Relaxed structures from a DFT study of Se on P's site in InP (F-43m)

They can include metastable forms and reference structures, such as a clean host or a free molecule. Learned potentials proposed many of the starting structures, and made any amorphous part.

A periodic cell (In27P26Se, charge +1), relaxed in r2SCAN+rVV10:
54
Lattice="-8.8286 0 8.8286 0 8.8286 8.8286 -8.8286 8.8286 0" pbc="T T T"
In -5.878 2.947 2.943
In -0.084 3.038 3.03
In -5.793 8.743 3.034
P -4.407 4.41 4.412
P -7.371 7.343 4.425
P -10.303 10.28 4.423
In -2.938 2.949 5.884
In -11.771 5.897 5.884
In -5.873 5.883 5.884
In -8.82 8.836 5.902
In -2.938 8.817 5.883
In -5.887 11.769 5.91
P -7.381 4.424 7.343
P -13.233 10.285 7.349
P -10.302 7.361 7.355
P -4.413 7.355 7.357
P -7.355 10.298 7.369
P -10.296 13.242 7.355
In -5.801 3.039 8.741
In -0.09 8.746 8.738
In -8.826 5.911 8.828
In -2.941 5.887 8.819
In -11.757 8.838 8.834
In -5.88 8.83 8.827
In -8.828 11.78 8.826
In -2.964 11.771 8.829
In -5.89 14.701 8.835
P -10.307 4.421 10.274
P -13.23 7.343 10.284
P -7.355 7.364 10.297
Se -16.182 10.283 10.303
P -10.289 10.3 10.298
P -4.417 10.298 10.3
P -7.353 13.232 10.301
P -13.229 13.252 10.322
P -10.307 16.172 10.317
In -11.763 5.886 11.777
In -5.886 5.911 11.767
In -8.824 8.835 11.768
In -2.955 8.835 11.767
In -11.749 11.77 11.766
In -8.82 14.7 11.765
P -10.291 7.357 13.238
P -7.353 10.301 13.233
P -10.302 13.251 13.243
P -13.24 16.19 13.245
P -13.227 10.321 13.257
P -16.157 13.251 13.255
In -8.831 5.888 14.712
In -5.891 8.839 14.698
In -8.826 11.771 14.688
P -10.31 10.322 16.172
P -13.239 13.251 16.183
P -16.166 16.175 16.178

A periodic cell (In27P26Se, charge -1), relaxed in r2SCAN+rVV10:
54
Lattice="-8.8286 0 8.8286 0 8.8286 8.8286 -8.8286 8.8286 0" pbc="T T T"
In -5.892 2.949 2.943
In -2.969 0.032 2.994
In -8.53 11.476 3.137
In -6.539 9.445 3.231
P -4.388 4.418 4.373
P -7.457 7.389 4.436
P -10.337 10.284 4.485
In -0.024 5.85 5.838
In -5.868 5.945 5.777
In -2.936 2.963 5.857
In -11.759 5.874 5.928
In -14.73 8.811 5.931
In -8.931 8.786 5.984
P -7.364 4.461 7.254
P -4.432 7.371 7.327
P -13.159 10.286 7.292
P -7.367 10.322 7.328
P -10.324 13.258 7.357
P -10.33 7.296 7.479
In -5.738 3.111 8.612
In -0.121 8.694 8.632
In -2.951 5.928 8.815
In -5.901 8.862 8.802
In -8.835 11.79 8.812
In -11.682 2.926 8.88
In -8.805 5.808 8.881
In -14.645 5.96 8.926
In -11.859 8.767 8.923
Se -15.501 9.656 9.462
P -7.346 7.365 10.289
P -10.306 10.305 10.282
P -4.413 10.295 10.299
P -7.364 13.245 10.301
P -13.249 13.283 10.302
P -10.326 16.22 10.318
P -10.052 4.174 10.403
P -13.264 7.379 10.496
In -11.678 5.78 11.64
In -11.788 11.767 11.747
In -5.888 5.932 11.799
In -8.845 8.83 11.759
In -8.843 14.718 11.758
P -10.304 7.313 13.195
P -7.344 10.268 13.236
P -13.286 10.352 13.236
P -10.32 13.241 13.228
P -16.136 13.287 13.283
P -13.225 16.177 13.282
In -11.824 8.795 14.602
In -8.829 11.753 14.665
In -14.649 11.866 14.783
P -10.347 10.278 16.094
P -16.193 16.054 16.127
P -13.179 13.258 16.298

A periodic cell (In27P26Se, charge -3), relaxed in r2SCAN+rVV10:
54
Lattice="-8.8286 0 8.8286 0 8.8286 8.8286 -8.8286 8.8286 0" pbc="T T T"
In -0.228 0.638 0.558
In -8.71 11.261 2.808
In -5.884 2.951 2.94
In -6.454 9.479 3.161
P -4.387 4.425 4.385
P -7.401 7.377 4.409
P -10.347 10.219 4.452
In -2.865 2.976 5.803
In -5.881 5.925 5.811
In -8.896 8.763 5.937
P -13.085 10.274 7.209
P -7.347 4.436 7.313
P -4.399 7.351 7.335
P -7.364 10.292 7.328
P -10.274 13.25 7.329
P -10.329 7.283 7.428
In -5.653 3.075 8.601
In -11.752 3 8.821
In -14.73 6.038 8.845
In -5.871 8.85 8.805
In -8.827 11.775 8.819
In -11.707 14.752 8.812
In -8.836 5.822 8.881
In -11.858 8.758 8.893
Se -15.228 9.559 9.332
P -7.338 7.35 10.284
P -10.293 10.271 10.282
P -4.397 10.292 10.305
P -7.356 13.249 10.294
P -13.192 13.264 10.294
P -10.313 16.203 10.339
P -10.185 4.288 10.383
P -13.296 7.401 10.463
In -11.737 5.859 11.643
In -8.842 8.8 11.788
In -11.762 11.736 11.775
In -14.766 14.65 11.783
In -8.843 14.714 11.777
In -11.84 17.591 11.837
P -16.268 13.117 13.129
P -10.278 7.27 13.225
P -7.336 10.27 13.244
P -10.295 13.224 13.248
P -13.213 10.303 13.278
P -13.319 16.113 13.281
In -11.72 8.795 14.658
In -8.829 11.734 14.714
In -14.703 11.829 14.687
In -17.528 14.683 14.685
In -11.791 14.68 14.734
In -14.779 17.595 14.813
P -10.342 10.304 16.159
P -13.293 13.275 16.235
P -16.35 16.234 16.248

A periodic cell (In27P26Se, charge -2, atomic moments summing to 0.5 μB), relaxed in r2SCAN+rVV10:
54
Lattice="-8.8286 0 8.8286 0 8.8286 8.8286 -8.8286 8.8286 0" pbc="T T T"
In -0.077 0.217 0.178
In -8.631 11.258 2.811
In -5.889 2.955 2.946
In -6.451 9.404 3.188
P -4.388 4.428 4.382
P -7.434 7.374 4.429
P -10.339 10.25 4.434
In -2.873 2.98 5.805
In -5.864 5.943 5.804
In -8.925 8.785 5.949
In -14.762 8.804 5.979
P -13.092 10.29 7.231
P -7.347 4.452 7.287
P -4.413 7.371 7.343
P -7.38 10.305 7.332
P -10.334 7.289 7.438
P -10.299 13.262 7.35
In -5.655 3.12 8.592
In -11.739 2.975 8.843
In -2.909 5.938 8.823
In -5.896 8.861 8.81
In -8.837 11.785 8.823
In -8.826 5.821 8.873
In -14.695 6.014 8.894
In -11.848 8.763 8.902
Se -15.183 9.595 9.405
P -7.354 7.36 10.288
P -10.306 10.29 10.288
P -4.413 10.297 10.304
P -13.218 13.292 10.31
P -7.363 13.251 10.302
P -10.133 4.233 10.374
P -10.33 16.208 10.36
P -13.257 7.381 10.483
In -11.693 5.817 11.658
In -5.954 5.855 11.804
In -8.845 8.822 11.78
In -11.79 11.748 11.762
In -8.85 14.701 11.779
In -11.849 17.632 11.845
P -10.291 7.307 13.225
P -7.341 10.277 13.248
P -16.27 13.153 13.166
P -10.321 13.226 13.245
P -13.26 10.337 13.275
P -13.313 16.136 13.292
In -11.767 8.812 14.65
In -8.828 11.753 14.698
In -14.719 11.861 14.722
In -17.602 14.687 14.685
In -11.794 14.692 14.743
P -10.335 10.306 16.145
P -16.306 16.185 16.23
P -13.269 13.273 16.258

A periodic cell (In27P26Se, atomic moments summing to 0.6 μB), relaxed in r2SCAN+rVV10:
54
Lattice="-8.8286 0 8.8286 0 8.8286 8.8286 -8.8286 8.8286 0" pbc="T T T"
In -2.95 2.949 0.007
In -2.951 0.01 2.947
In -5.877 2.951 2.946
In -0.069 3.01 3.019
In -5.805 8.744 3.023
P -4.404 4.415 4.417
P -7.373 7.341 4.428
P -10.31 10.288 4.424
In -5.881 0.01 5.877
In -8.821 2.949 5.874
In -11.773 5.894 5.883
In -5.88 5.887 5.882
In -8.83 8.838 5.892
In -11.764 11.768 5.887
In -5.894 11.777 5.893
P -7.368 4.427 7.349
P -13.23 10.29 7.342
P -10.298 7.356 7.356
P -4.408 7.355 7.357
P -7.355 10.298 7.362
P -10.298 13.246 7.352
In -5.806 3.012 8.754
In -8.824 5.904 8.83
In -0.074 8.745 8.754
In -11.764 8.838 8.822
In -5.878 8.832 8.825
In -8.832 11.78 8.821
In -11.761 14.716 8.83
In -5.892 14.704 8.829
P -10.302 4.426 10.288
P -13.227 7.341 10.281
P -7.354 7.368 10.298
Se -16.181 10.276 10.301
P -10.295 10.3 10.296
P -4.416 10.301 10.3
P -7.355 13.232 10.301
P -13.235 13.258 10.309
P -10.314 16.176 10.319
In -11.767 5.891 11.773
In -5.886 5.902 11.768
In -8.826 8.839 11.769
In -11.764 11.777 11.759
In -8.827 14.705 11.765
P -10.291 7.359 13.241
P -7.353 10.303 13.238
P -10.303 13.242 13.244
P -16.171 13.257 13.247
P -13.243 16.186 13.242
P -13.228 10.315 13.256
In -11.764 8.825 14.714
In -17.65 14.718 14.718
P -10.307 10.319 16.177
P -13.239 13.241 16.183
P -16.165 16.177 16.172

A periodic cell (In64P63Se, charge +1), relaxed in r2SCAN+rVV10:
128
Lattice="-11.7714 0 11.7714 0 11.7714 11.7714 -11.7714 11.7714 0" pbc="T T T"
In -5.888 5.885 0.003
In -5.892 2.947 2.948
In -8.824 5.879 2.949
In -2.951 5.893 2.947
In -5.879 8.821 2.95
In -0.097 3.042 3.041
In -8.733 11.676 3.042
P -4.413 4.413 4.415
P -7.356 7.356 4.417
P -10.32 10.289 4.426
P -13.252 13.223 4.425
In -5.888 0.002 5.885
In -8.826 2.947 5.88
In -2.95 2.946 5.894
In -11.772 5.885 5.885
In -5.885 5.884 5.888
In -0.004 5.893 5.895
In -14.716 8.83 5.888
In -8.824 8.82 5.894
In -2.944 8.825 5.888
In -11.767 11.775 5.909
In -5.878 11.766 5.895
In -8.833 14.71 5.911
P -7.358 4.413 7.359
P -10.304 7.358 7.358
P -4.414 7.354 7.359
P -13.245 10.299 7.361
P -7.356 10.297 7.359
P -16.186 13.241 7.358
P -10.3 13.241 7.375
P -13.242 16.185 7.358
In -5.879 2.947 8.822
In -14.717 5.888 8.828
In -8.826 5.894 8.821
In -2.944 5.884 8.83
In -17.659 8.83 8.83
In -11.771 8.831 8.831
In -5.885 8.825 8.829
In -0.005 8.821 8.823
In -14.714 11.773 8.832
In -8.823 11.766 8.836
In -2.951 11.767 8.821
In -11.775 14.718 8.837
In -5.888 14.713 8.831
In -8.83 17.656 8.832
P -10.321 4.425 10.29
P -13.246 7.359 10.3
P -7.358 7.355 10.301
P -16.186 10.3 10.301
P -10.302 10.3 10.302
P -4.414 10.298 10.3
P -19.12 13.224 10.292
P -13.243 13.241 10.302
P -7.357 13.244 10.302
P -16.187 16.184 10.302
P -10.298 16.185 10.302
P -13.243 19.128 10.301
In -8.734 3.042 11.676
In -0.098 11.677 11.676
In -11.768 5.909 11.776
In -5.878 5.894 11.769
In -14.714 8.831 11.774
In -8.824 8.835 11.768
In -2.95 8.821 11.768
In -17.637 11.777 11.778
In -11.771 11.772 11.774
In -5.892 11.766 11.768
In -14.708 14.718 11.77
In -8.83 14.713 11.774
In -2.967 14.711 11.776
In -11.776 17.65 11.769
In -8.834 20.578 11.777
P -13.254 4.424 13.223
P -16.187 7.357 13.243
P -10.301 7.373 13.244
P -19.119 10.289 13.225
P -13.244 10.3 13.243
P -7.357 10.3 13.245
Se -22.072 13.242 13.245
P -16.171 13.242 13.245
P -10.301 13.242 13.244
P -4.43 13.242 13.244
P -13.243 16.186 13.247
P -7.358 16.185 13.243
P -16.186 19.129 13.247
P -10.3 19.113 13.245
P -19.118 16.196 13.264
P -13.253 22.061 13.264
In -8.833 5.909 14.711
In -11.777 8.835 14.72
In -5.888 8.831 14.715
In -14.709 11.767 14.721
In -8.83 11.772 14.714
In -2.964 11.776 14.711
In -17.636 14.711 14.712
In -11.771 14.713 14.714
In -14.714 17.656 14.715
In -11.768 20.578 14.712
P -13.243 7.354 16.187
P -16.186 10.298 16.188
P -10.3 10.3 16.187
P -13.244 13.244 16.187
P -7.358 13.241 16.186
P -19.118 13.263 16.199
P -22.05 16.196 16.198
P -16.186 16.188 16.189
P -10.303 16.185 16.187
P -19.128 19.13 16.189
P -13.246 19.128 16.189
P -16.188 22.071 16.188
In -8.831 8.831 17.657
In -11.778 11.767 17.651
In -14.714 14.714 17.657
In -17.657 17.66 17.66
P -13.244 10.298 19.131
P -16.187 13.245 19.129
P -10.302 13.242 19.113
P -19.127 16.188 19.132
P -13.246 16.188 19.128
P -22.07 19.128 19.13
P -16.188 19.132 19.131
P -19.129 22.071 19.128
In -8.835 11.777 20.58
In -11.769 14.711 20.577
P -13.255 13.263 22.061
P -16.188 16.188 22.07
P -19.128 19.127 22.072
P -22.053 22.061 22.063

A periodic cell (In27P26Se, charge +1), relaxed in HSE06:
54
Lattice="-8.8286 0 8.8286 0 8.8286 8.8286 -8.8286 8.8286 0" pbc="T T T"
In -5.878 2.947 2.943
In -0.084 3.038 3.03
In -5.793 8.743 3.034
P -4.407 4.41 4.412
P -7.371 7.343 4.425
P -10.303 10.28 4.423
In -2.938 2.949 5.884
In -11.771 5.897 5.884
In -5.873 5.883 5.884
In -8.82 8.836 5.902
In -2.938 8.817 5.883
In -5.887 11.769 5.91
P -7.381 4.424 7.343
P -13.233 10.285 7.349
P -10.302 7.361 7.355
P -4.413 7.355 7.357
P -7.355 10.298 7.369
P -10.296 13.242 7.355
In -5.801 3.039 8.741
In -0.09 8.746 8.738
In -8.826 5.911 8.828
In -2.941 5.887 8.819
In -11.757 8.838 8.834
In -5.88 8.83 8.827
In -8.828 11.78 8.826
In -2.964 11.771 8.829
In -5.89 14.701 8.835
P -10.307 4.421 10.274
P -13.23 7.343 10.284
P -7.355 7.364 10.297
Se -16.182 10.283 10.303
P -10.289 10.3 10.298
P -4.417 10.298 10.3
P -7.353 13.232 10.301
P -13.229 13.252 10.322
P -10.307 16.172 10.317
In -11.763 5.886 11.777
In -5.886 5.911 11.767
In -8.824 8.835 11.768
In -2.955 8.835 11.767
In -11.749 11.77 11.766
In -8.82 14.7 11.765
P -10.291 7.357 13.238
P -7.353 10.301 13.233
P -10.302 13.251 13.243
P -13.24 16.19 13.245
P -13.227 10.321 13.257
P -16.157 13.251 13.255
In -8.831 5.888 14.712
In -5.891 8.839 14.698
In -8.826 11.771 14.688
P -10.31 10.322 16.172
P -13.239 13.251 16.183
P -16.166 16.175 16.178

A periodic cell (In27P26Se, net moment 1 μB), relaxed in HSE06:
54
Lattice="-8.8286 0 8.8286 0 8.8286 8.8286 -8.8286 8.8286 0" pbc="T T T"
In -2.95 2.949 0.007
In -2.951 0.01 2.947
In -5.877 2.951 2.946
In -0.069 3.01 3.019
In -5.805 8.744 3.023
P -4.404 4.415 4.417
P -7.373 7.341 4.428
P -10.31 10.288 4.424
In -5.881 0.01 5.877
In -8.821 2.949 5.874
In -11.773 5.894 5.883
In -5.88 5.887 5.882
In -8.83 8.838 5.892
In -11.764 11.768 5.887
In -5.894 11.777 5.893
P -7.368 4.427 7.349
P -13.23 10.29 7.342
P -10.298 7.356 7.356
P -4.408 7.355 7.357
P -7.355 10.298 7.362
P -10.298 13.246 7.352
In -5.806 3.012 8.754
In -8.824 5.904 8.83
In -0.074 8.745 8.754
In -11.764 8.838 8.822
In -5.878 8.832 8.825
In -8.832 11.78 8.821
In -11.761 14.716 8.83
In -5.892 14.704 8.829
P -10.302 4.426 10.288
P -13.227 7.341 10.281
P -7.354 7.368 10.298
Se -16.181 10.276 10.301
P -10.295 10.3 10.296
P -4.416 10.301 10.3
P -7.355 13.232 10.301
P -13.235 13.258 10.309
P -10.314 16.176 10.319
In -11.767 5.891 11.773
In -5.886 5.902 11.768
In -8.826 8.839 11.769
In -11.764 11.777 11.759
In -8.827 14.705 11.765
P -10.291 7.359 13.241
P -7.353 10.303 13.238
P -10.303 13.242 13.244
P -16.171 13.257 13.247
P -13.243 16.186 13.242
P -13.228 10.315 13.256
In -11.764 8.825 14.714
In -17.65 14.718 14.718
P -10.307 10.319 16.177
P -13.239 13.241 16.183
P -16.165 16.177 16.172

A periodic cell (In27P26Se, charge -1), relaxed in HSE06:
54
Lattice="-8.8286 0 8.8286 0 8.8286 8.8286 -8.8286 8.8286 0" pbc="T T T"
In -5.888 2.957 2.939
In -2.964 0.028 2.987
In -8.531 11.476 3.141
In -6.555 9.47 3.24
P -4.382 4.431 4.364
P -7.439 7.39 4.418
P -10.337 10.283 4.482
In -5.87 5.942 5.777
In -2.946 2.959 5.855
In -11.758 5.876 5.936
In -14.728 8.812 5.933
In -8.912 8.786 5.966
P -7.363 4.463 7.263
P -4.433 7.37 7.328
P -13.158 10.278 7.305
P -7.374 10.324 7.34
P -10.319 13.254 7.352
P -10.313 7.308 7.468
In -5.745 3.095 8.614
In -0.112 8.699 8.63
In -2.949 5.923 8.815
In -5.901 8.861 8.807
In -8.84 11.79 8.83
In -11.681 2.938 8.884
In -8.817 5.803 8.886
In -14.616 5.972 8.931
In -11.871 8.738 8.927
Se -15.511 9.659 9.478
P -7.353 7.361 10.287
P -10.321 10.285 10.276
P -4.409 10.3 10.298
P -13.252 13.277 10.296
P -7.349 13.26 10.289
P -10.317 16.216 10.31
P -10.054 4.172 10.417
P -13.277 7.391 10.521
In -11.688 5.79 11.619
In -11.785 11.766 11.744
In -5.892 5.926 11.795
In -8.849 8.826 11.759
In -8.837 14.715 11.756
P -10.32 7.31 13.185
P -13.282 10.345 13.224
P -7.34 10.27 13.23
P -10.321 13.242 13.23
P -16.14 13.286 13.288
P -13.226 16.175 13.28
In -11.823 8.801 14.605
In -8.85 5.866 14.669
In -8.826 11.754 14.669
In -14.654 11.847 14.773
P -10.349 10.284 16.101
P -16.181 16.055 16.142
P -13.19 13.246 16.286

A periodic cell (In27P26Se, charge -3), relaxed in HSE06:
54
Lattice="-8.8286 0 8.8286 0 8.8286 8.8286 -8.8286 8.8286 0" pbc="T T T"
In -0.231 0.656 0.577
In -8.723 11.258 2.824
In -6.47 9.495 3.163
P -4.383 4.429 4.372
P -7.385 7.373 4.397
P -10.359 10.223 4.465
In -2.879 2.977 5.819
In -5.878 5.921 5.81
In -8.881 8.764 5.921
P -13.1 10.262 7.221
P -7.344 4.435 7.317
P -4.398 7.355 7.335
P -7.365 10.294 7.33
P -10.259 13.259 7.322
P -10.318 7.297 7.415
In -5.664 3.061 8.612
In -11.738 2.996 8.825
In -14.714 6.037 8.827
In -5.874 8.848 8.812
In -8.824 11.78 8.826
In -11.708 14.746 8.812
In -8.846 5.821 8.879
In -11.867 8.741 8.897
Se -15.239 9.558 9.341
P -7.343 7.343 10.286
P -10.301 10.266 10.277
P -4.393 10.297 10.305
P -13.2 13.265 10.294
P -7.346 13.268 10.284
P -10.297 16.198 10.322
P -10.184 4.287 10.392
P -13.311 7.394 10.464
In -11.733 5.869 11.635
In -8.838 8.805 11.786
In -11.765 11.737 11.775
In -5.891 11.781 11.764
In -14.766 14.653 11.793
In -8.842 14.712 11.777
In -11.82 17.592 11.82
P -16.274 13.116 13.126
P -10.275 7.273 13.223
P -13.22 10.301 13.271
P -7.332 10.268 13.253
P -10.303 13.228 13.252
P -13.302 16.126 13.27
In -11.718 8.801 14.654
In -8.831 11.738 14.716
In -14.711 11.825 14.678
In -17.517 14.694 14.679
In -11.797 14.683 14.743
In -14.782 17.574 14.818
P -10.334 10.297 16.163
P -13.289 13.251 16.232
P -16.352 16.227 16.26

A periodic cell (In27P26Se, charge -2, net moment 1 μB), relaxed in HSE06:
54
Lattice="-8.8286 0 8.8286 0 8.8286 8.8286 -8.8286 8.8286 0" pbc="T T T"
In -0.077 0.215 0.17
In -8.631 11.268 2.833
In -5.889 2.96 2.942
In -6.464 9.426 3.191
P -4.382 4.435 4.372
P -7.419 7.376 4.415
P -10.342 10.258 4.44
In -2.887 2.976 5.815
In -5.865 5.94 5.802
In -8.91 8.788 5.933
In -14.762 8.795 5.976
P -13.104 10.281 7.247
P -7.347 4.453 7.294
P -4.412 7.373 7.341
P -7.382 10.307 7.336
P -10.289 13.262 7.341
P -10.319 7.301 7.428
In -5.666 3.108 8.602
In -2.907 5.931 8.819
In -5.901 8.855 8.815
In -8.838 11.787 8.831
In -11.732 2.978 8.852
In -8.836 5.817 8.876
In -14.674 6.011 8.889
In -11.858 8.745 8.906
Se -15.199 9.598 9.418
P -7.358 7.351 10.292
P -10.314 10.282 10.284
P -4.412 10.298 10.303
P -13.221 13.292 10.308
P -7.354 13.264 10.294
P -10.323 16.203 10.349
P -10.128 4.228 10.385
P -13.27 7.382 10.491
In -11.696 5.821 11.64
In -8.848 8.82 11.778
In -11.789 11.75 11.764
In -14.782 14.68 11.811
In -8.849 14.702 11.781
In -11.834 17.636 11.836
P -10.297 7.3 13.215
P -7.34 10.277 13.245
P -16.277 13.16 13.174
P -13.261 10.334 13.271
P -10.326 13.232 13.251
P -13.301 16.142 13.282
In -11.763 8.814 14.646
In -8.829 11.756 14.697
In -14.726 11.854 14.713
In -17.596 14.703 14.686
In -11.798 14.696 14.753
P -10.338 10.31 16.148
P -16.295 16.184 16.243
P -13.27 13.252 16.251

A periodic cell (In27P26Se, charge +1), relaxed in DD-RSH-CAM:
54
Lattice="-8.8286 0 8.8286 0 8.8286 8.8286 -8.8286 8.8286 0" pbc="T T T"
In -5.878 2.947 2.943
In -0.084 3.038 3.03
In -5.793 8.743 3.034
P -4.407 4.41 4.412
P -7.371 7.343 4.425
P -10.303 10.28 4.423
In -2.938 2.949 5.884
In -11.771 5.897 5.884
In -5.873 5.883 5.884
In -8.82 8.836 5.902
In -2.938 8.817 5.883
In -5.887 11.769 5.91
P -7.381 4.424 7.343
P -13.233 10.285 7.349
P -10.302 7.361 7.355
P -4.413 7.355 7.357
P -7.355 10.298 7.369
P -10.296 13.242 7.355
In -5.801 3.039 8.741
In -0.09 8.746 8.738
In -8.826 5.911 8.828
In -2.941 5.887 8.819
In -11.757 8.838 8.834
In -5.88 8.83 8.827
In -8.828 11.78 8.826
In -2.964 11.771 8.829
In -5.89 14.701 8.835
P -10.307 4.421 10.274
P -13.23 7.343 10.284
P -7.355 7.364 10.297
Se -16.182 10.283 10.303
P -10.289 10.3 10.298
P -4.417 10.298 10.3
P -7.353 13.232 10.301
P -13.229 13.252 10.322
P -10.307 16.172 10.317
In -11.763 5.886 11.777
In -5.886 5.911 11.767
In -8.824 8.835 11.768
In -2.955 8.835 11.767
In -11.749 11.77 11.766
In -8.82 14.7 11.765
P -10.291 7.357 13.238
P -7.353 10.301 13.233
P -10.302 13.251 13.243
P -13.24 16.19 13.245
P -13.227 10.321 13.257
P -16.157 13.251 13.255
In -8.831 5.888 14.712
In -5.891 8.839 14.698
In -8.826 11.771 14.688
P -10.31 10.322 16.172
P -13.239 13.251 16.183
P -16.166 16.175 16.178

A periodic cell (In27P26Se, net moment 1 μB), relaxed in DD-RSH-CAM:
54
Lattice="-8.8286 0 8.8286 0 8.8286 8.8286 -8.8286 8.8286 0" pbc="T T T"
In -2.95 2.949 0.007
In -2.951 0.01 2.947
In -5.877 2.951 2.946
In -0.069 3.01 3.019
In -5.805 8.744 3.023
P -4.404 4.415 4.417
P -7.373 7.341 4.428
P -10.31 10.288 4.424
In -5.881 0.01 5.877
In -8.821 2.949 5.874
In -11.773 5.894 5.883
In -5.88 5.887 5.882
In -8.83 8.838 5.892
In -11.764 11.768 5.887
In -5.894 11.777 5.893
P -7.368 4.427 7.349
P -13.23 10.29 7.342
P -10.298 7.356 7.356
P -4.408 7.355 7.357
P -7.355 10.298 7.362
P -10.298 13.246 7.352
In -5.806 3.012 8.754
In -8.824 5.904 8.83
In -0.074 8.745 8.754
In -11.764 8.838 8.822
In -5.878 8.832 8.825
In -8.832 11.78 8.821
In -11.761 14.716 8.83
In -5.892 14.704 8.829
P -10.302 4.426 10.288
P -13.227 7.341 10.281
P -7.354 7.368 10.298
Se -16.181 10.276 10.301
P -10.295 10.3 10.296
P -4.416 10.301 10.3
P -7.355 13.232 10.301
P -13.235 13.258 10.309
P -10.314 16.176 10.319
In -11.767 5.891 11.773
In -5.886 5.902 11.768
In -8.826 8.839 11.769
In -11.764 11.777 11.759
In -8.827 14.705 11.765
P -10.291 7.359 13.241
P -7.353 10.303 13.238
P -10.303 13.242 13.244
P -16.171 13.257 13.247
P -13.243 16.186 13.242
P -13.228 10.315 13.256
In -11.764 8.825 14.714
In -17.65 14.718 14.718
P -10.307 10.319 16.177
P -13.239 13.241 16.183
P -16.165 16.177 16.172

A periodic cell (In27P26Se, charge -1), relaxed in DD-RSH-CAM:
54
Lattice="-8.8286 0 8.8286 0 8.8286 8.8286 -8.8286 8.8286 0" pbc="T T T"
In -5.889 2.953 2.94
In -2.967 0.029 2.987
In -8.533 11.479 3.136
In -6.547 9.46 3.24
P -4.383 4.426 4.367
P -7.444 7.388 4.425
P -10.335 10.281 4.479
In -5.867 5.943 5.779
In -0.023 5.859 5.841
In -2.94 2.959 5.854
In -11.756 5.873 5.929
In -14.73 8.812 5.933
In -8.92 8.781 5.973
P -7.363 4.464 7.258
P -4.432 7.37 7.331
P -13.158 10.281 7.3
P -7.369 10.321 7.327
P -10.323 13.256 7.355
P -10.325 7.301 7.476
In -5.744 3.097 8.612
In -0.114 8.698 8.63
In -2.951 5.923 8.818
In -5.903 8.861 8.804
In -8.836 11.786 8.818
In -11.681 2.934 8.883
In -8.812 5.804 8.885
In -14.626 5.971 8.935
In -11.87 8.749 8.93
Se -15.509 9.659 9.475
P -7.352 7.364 10.288
P -10.314 10.294 10.275
P -4.412 10.298 10.296
P -13.253 13.278 10.3
P -7.355 13.251 10.29
P -10.32 16.218 10.314
P -10.055 4.175 10.413
P -13.277 7.394 10.521
In -11.686 5.788 11.626
In -11.785 11.764 11.744
In -5.892 5.929 11.795
In -8.849 8.828 11.759
In -8.836 14.716 11.754
P -10.315 7.311 13.189
P -13.282 10.348 13.23
P -7.341 10.269 13.232
P -10.318 13.241 13.223
P -16.139 13.286 13.284
P -13.227 16.176 13.281
In -11.824 8.798 14.606
In -8.826 11.754 14.666
In -14.65 11.857 14.778
P -10.348 10.283 16.097
P -16.184 16.055 16.138
P -13.184 13.257 16.295

A periodic cell (In27P26Se, charge -3), relaxed in DD-RSH-CAM:
54
Lattice="-8.8286 0 8.8286 0 8.8286 8.8286 -8.8286 8.8286 0" pbc="T T T"
In -0.226 0.65 0.57
In -8.719 11.258 2.821
In -6.463 9.489 3.158
P -4.383 4.432 4.37
P -7.383 7.373 4.392
P -10.357 10.226 4.463
In -2.878 2.98 5.817
In -5.878 5.921 5.81
In -8.882 8.763 5.92
P -13.098 10.26 7.219
P -7.347 4.437 7.318
P -4.399 7.356 7.336
P -7.365 10.296 7.326
P -10.258 13.262 7.322
P -10.321 7.298 7.419
In -5.663 3.063 8.611
In -11.734 2.998 8.824
In -14.715 6.046 8.828
In -5.874 8.852 8.811
In -8.823 11.78 8.825
In -11.708 14.746 8.812
In -8.848 5.821 8.883
In -11.874 8.738 8.902
Se -15.236 9.558 9.338
P -7.343 7.347 10.285
P -10.301 10.263 10.274
P -4.39 10.298 10.304
P -13.2 13.267 10.297
P -7.342 13.27 10.28
P -10.293 16.198 10.319
P -10.179 4.284 10.397
P -13.322 7.401 10.48
In -11.734 5.869 11.633
In -8.84 8.805 11.788
In -11.763 11.735 11.774
In -5.89 11.781 11.764
In -14.769 14.654 11.794
In -8.841 14.71 11.776
In -11.819 17.59 11.821
P -16.279 13.112 13.121
P -10.274 7.268 13.222
P -13.218 10.296 13.27
P -7.328 10.265 13.253
P -10.303 13.228 13.252
P -13.305 16.127 13.273
In -11.717 8.795 14.653
In -8.83 11.735 14.714
In -14.71 11.826 14.674
In -17.514 14.694 14.68
In -11.799 14.682 14.744
In -14.787 17.571 14.826
P -10.333 10.293 16.161
P -13.293 13.253 16.236
P -16.369 16.235 16.271

A periodic cell (In27P26Se, charge -2, net moment 1 μB), relaxed in DD-RSH-CAM:
54
Lattice="-8.8286 0 8.8286 0 8.8286 8.8286 -8.8286 8.8286 0" pbc="T T T"
In -0.075 0.218 0.172
In -8.626 11.263 2.822
In -5.888 2.96 2.941
In -6.457 9.419 3.188
P -4.382 4.438 4.37
P -7.418 7.374 4.413
P -10.337 10.262 4.435
In -2.885 2.978 5.812
In -5.865 5.94 5.802
In -8.912 8.786 5.932
In -14.764 8.794 5.982
P -13.101 10.281 7.246
P -7.35 4.456 7.293
P -4.412 7.374 7.342
P -7.381 10.309 7.331
P -10.289 13.264 7.341
P -10.322 7.303 7.431
In -5.667 3.11 8.602
In -2.906 5.932 8.821
In -5.902 8.858 8.813
In -8.837 11.786 8.83
In -11.73 2.981 8.853
In -8.837 5.818 8.878
In -14.673 6.02 8.892
In -11.865 8.742 8.911
Se -15.195 9.595 9.414
P -7.357 7.353 10.292
P -10.315 10.28 10.281
P -4.41 10.299 10.302
P -13.222 13.294 10.311
P -7.351 13.266 10.29
P -10.123 4.225 10.39
P -10.32 16.207 10.351
P -13.279 7.39 10.509
In -11.696 5.82 11.637
In -8.849 8.82 11.778
In -11.788 11.748 11.762
In -14.786 14.68 11.813
In -8.848 14.699 11.779
In -11.835 17.636 11.838
P -10.298 7.297 13.214
P -7.337 10.275 13.245
P -16.285 13.152 13.165
P -13.258 10.331 13.27
P -10.327 13.232 13.251
P -13.304 16.142 13.285
In -11.76 8.811 14.646
In -8.828 11.754 14.695
In -14.726 11.856 14.709
In -17.595 14.699 14.684
In -11.799 14.695 14.755
P -10.337 10.309 16.148
P -16.303 16.184 16.247
P -13.274 13.255 16.255
